Crystal record: CdSnSe2Te (R3m)

CdSnSe2Te was modelled from PbSnSe2Te (R3m; itself made from Sb2Se2Te by substitution) by replacing Pb by Cd.

The geometry is from rVV10 (420 eV cutoff) under symmetry constraints.

Computing times, on virtual CPUs of a shared Intel Xeon (Granite Rapids) server
Method | k-points | One run
rVV10 | 11×11×11 | 2.6 min on 1 CPU
One run is the wall time to compute the 5-atom cell from scratch, at fixed geometry with those k-points, plus any analysis of its bands, orbitals and charges, which differs between methods.

A machine-learned potential finds that this structure, once disturbed, distorts and gains at least 11 meV per atom. The density of states is a broadened average over interpolated bands, and can be 20% or more from the value at the Fermi level itself. The geometry comes from the rVV10 functional, which tends to make lattice constants too large, by up to about 3%.

The crystal is trigonal (R3m). Its primitive cell in extended XYZ format, in Å:
5
Lattice="2.1066 3.6488 0 -2.1066 3.6488 0 0 -2.4325 9.001" pbc="T T T"
Se 0 0 0.101
Se 0 0 6.006
Sn 0 2.433 1.864
Te 0 4.865 3.581
Cd 0 2.433 7.236

Property | rVV10
Formation energy (eV/atom) | −0.265
Volume per atom (Å³) | 27.68
Density of states at E_F (states/eV per atom) | 0.46

It has no band gap in rVV10, and the states at the Fermi level are mainly Se p and Te p.